Relaxed structures: MgAg3Ga3

One point defect at a time was put into MgAg3Ga3: Ag-on-Mg antisite; C interstitial. The perfect cell has 28 atoms. Its lattice was held, and the atoms relaxed.

MgAg3Ga3 (R-3), relaxed in PBEsol:
{"group": "R-3", "cell": {"a": 7.657, "c": 15.538}, "sites": [["Ag", "18f", 0.0032, 0.6892, 0.5484], ["Ga", "18f", 0.0007, 0.6695, 0.0451], ["Mg", "6c", 0, 0, 0.1726]]}

A neutral Ag-on-Mg antisite in MgAg3Ga3 (R-3), 28-atom cell, relaxed in PBEsol:
{"group": "R3", "cell": {"a": 7.657, "c": 31.076}, "sites": [["Ag", "3a", 0, 0, 0.3955], ["Ag", "9b", 0.0013, 0.6884, 0.2271], ["Ag", "9b", 0.0084, 0.3509, 0.1089], ["Ag", "9b", 0.0132, 0.708, 0.7281], ["Ag", "9b", 0.0236, 0.355, 0.9421], ["Ga", "9b", 0.0018, 0.335, 0.1906], ["Ga", "9b", 0.0041, 0.667, 0.4788], ["Ga", "9b", 0.0043, 0.3356, 0.0237], ["Ga", "9b", 0.0063, 0.6704, 0.6459], ["Mg", "3a", 0, 0, 0.0873], ["Mg", "3a", 0, 0, 0.5859], ["Mg", "3a", 0, 0, 0.9157]]}

A neutral Ag-on-Mg antisite in MgAg3Ga3 (R-3), 28-atom cell, relaxed in r2SCAN:
{"group": "R3", "cell": {"a": 7.705, "c": 31.227}, "sites": [["Ag", "3a", 0, 0, 0.392], ["Ag", "9b", 0.0015, 0.6892, 0.2276], ["Ag", "9b", 0.0101, 0.3219, 0.4416], ["Ag", "9b", 0.0157, 0.7045, 0.7286], ["Ag", "9b", 0.0211, 0.3523, 0.9419], ["Ga", "9b", 0.0015, 0.334, 0.6898], ["Ga", "9b", 0.0021, 0.3345, 0.19], ["Ga", "9b", 0.0059, 0.6684, 0.4795], ["Ga", "9b", 0.0062, 0.6698, 0.6463], ["Mg", "3a", 0, 0, 0.092], ["Mg", "3a", 0, 0, 0.5856], ["Mg", "3a", 0, 0, 0.9146]]}

A neutral C interstitial in MgAg3Ga3 (R-3), 28-atom cell, relaxed in PBEsol:
29
Lattice="-3.8286 -6.6313 0 3.8286 -6.6313 0 -3.8286 -2.2104 10.3587" pbc="T T T"
Ga -1.02 -6.225 0.324
Ga -1.225 -11.315 0.618
Ga 2.121 -8.948 0.661
Ag -0.796 -8.831 1.642
Mg -3.428 -7.268 1.616
Ag 1.314 -6.741 1.84
Ag -2.651 -4.474 1.842
Mg 0.141 -4.128 2.17
Ag -1.201 -6.499 3.19
Ag -1.204 -11.18 3.252
Ag -1.39 -2.212 3.394
Ga -2.514 -8.813 4.156
Ga 1.243 -6.663 4.424
Ga -2.55 -4.45 4.456
Ga -1.353 -6.73 5.741
Ga -1.491 -11.071 5.756
Ga -5.254 -8.977 6.027
Ag -2.639 -8.908 6.8
Ag -2.727 -13.313 6.947
Ag -2.909 -4.848 6.974
Ag -1.535 -11.068 8.342
Ag -4.191 -7.149 8.339
Ag -1.329 -6.761 8.342
Mg -4.445 -10.609 8.524
Mg -3.319 -2.437 8.471
Ga -2.751 -13.084 9.574
Ga -2.381 -8.852 9.551
Ga -3.055 -5.1 9.891
C -5.928 -10.013 10.171
